Relaxed structures: SiC

A uniaxial stress strained SiC along [11-20]. Positive strain is tensile. The atoms and the rest of the lattice relaxed, so that the only stress is the imposed one.

SiC (P63mc), -0.5% uniaxial strain along [11-20], relaxed in PBE (VASP):
{"group": "Cmc2_1", "cell": {"a": 3.079, "b": 5.366, "c": 15.191}, "sites": [["C", "4a", 0, 0.0014, 0.3744], ["C", "4a", 0, 0.3338, 0.5415], ["C", "4a", 0, 0.3338, 0.208], ["Si", "4a", 0, 0.001, 0.4997], ["Si", "4a", 0, 0.3334, 0.6665], ["Si", "4a", 0, 0.3342, 0.333]]}

SiC (P63mc), +0.5% uniaxial strain along [11-20], relaxed in PBE (VASP):
{"group": "Cmc2_1", "cell": {"a": 3.11, "b": 5.355, "c": 15.18}, "sites": [["C", "4a", 0, 0.0014, 0.3743], ["C", "4a", 0, 0.3329, 0.708], ["C", "4a", 0, 0.3329, 0.0415], ["Si", "4a", 0, 0.001, 0.4998], ["Si", "4a", 0, 0.3324, 0.833], ["Si", "4a", 0, 0.3333, 0.1665]]}

SiC (P63mc), +1% uniaxial strain along [11-20], relaxed in PBE (VASP):
{"group": "Cmc2_1", "cell": {"a": 3.126, "b": 5.349, "c": 15.174}, "sites": [["C", "4a", 0, 0.0028, 0.3743], ["C", "4a", 0, 0.3324, 0.7079], ["C", "4a", 0, 0.3324, 0.0414], ["Si", "4a", 0, 0.0019, 0.4998], ["Si", "4a", 0, 0.3316, 0.8331], ["Si", "4a", 0, 0.3333, 0.1666]]}

SiC (P63mc), +1% uniaxial strain along [11-20], other dimensions held, relaxed in PBE (VASP):
{"group": "Cmc2_1", "cell": {"a": 3.126, "b": 5.36, "c": 15.184}, "sites": [["C", "4a", 0, 0.0023, 0.3743], ["C", "4a", 0, 0.3326, 0.7079], ["C", "4a", 0, 0.3326, 0.0414], ["Si", "4a", 0, 0.0016, 0.4998], ["Si", "4a", 0, 0.3319, 0.8331], ["Si", "4a", 0, 0.3333, 0.1666]]}
